Cs2AgGaCl6 (P-3m1)

The starting structure is that of CsCuCl3 (P6_3/mmc), with Cu replaced by equal parts of Ag and Ga in one ordered arrangement.

The geometry is from PBE (GPAW, 500 eV cutoff) under symmetry constraints. Single-point runs followed with the hybrid HSE06 (VASP) and PBE+D3(BJ) (VASP). Values from the machine-learned potential MACE-MPA-0 follow a separate relaxation.

Computing times, on virtual CPUs of a shared server
Method | k-points | One run
PBE (GPAW) | 4×4×4 | 1.8 min on 2 CPUs
PBE+D3(BJ) (VASP) | 4×4×4 | not given
HSE06 (VASP) | 2×2×2 | not given
MACE-MPA-0 | n/a | under 1 s on 1 CPU
One run is the wall time to compute the 10-atom cell from scratch, at fixed geometry with those k-points, plus any analysis of its bands, orbitals and charges, which differs between methods.

data_Cs2AgGaCl6
_symmetry_space_group_name_H-M 'P-3m1'
_symmetry_Int_Tables_number 164
_cell_length_a 7.382
_cell_length_b 7.382
_cell_length_c 6.729
_cell_angle_alpha 90
_cell_angle_beta 90
_cell_angle_gamma 120
loop_
_atom_site_label
_atom_site_fract_x
_atom_site_fract_y
_atom_site_fract_z
Cl1 0.1538 0.3075 0.2904
Ga1 0 0 0.5
Ag1 0 0 0
Cs1 0.6667 0.3333 0.2814

Property | Method and value
Band gap (eV) | PBE gives 2.30, HSE06 gives 3.83, PBE+D3(BJ) gives 2.34
Formation energy (eV/atom) | PBE gives −1.411, MACE-MPA-0 gives −1.481
Volume per atom (Å³) | PBE gives 31.75, MACE-MPA-0 gives 32.15
Bulk modulus (GPa) | PBE gives 10, MACE-MPA-0 gives 11
Harmonic-mean electron mass (m_e) | PBE gives 0.740, PBE+D3(BJ) gives 0.731
Mean electronic permittivity | PBE+D3(BJ) gives 2.87

In PBE the gap is direct; the valence edge is mainly Ag d and Cl p; the conduction edge is mainly Ga s and Cl p. Local-orbital LDA in the program SIESTA disagrees on the volume per atom, giving 26.32 Å³.

At 0 K, PBE finds no imaginary vibration at the zone centre.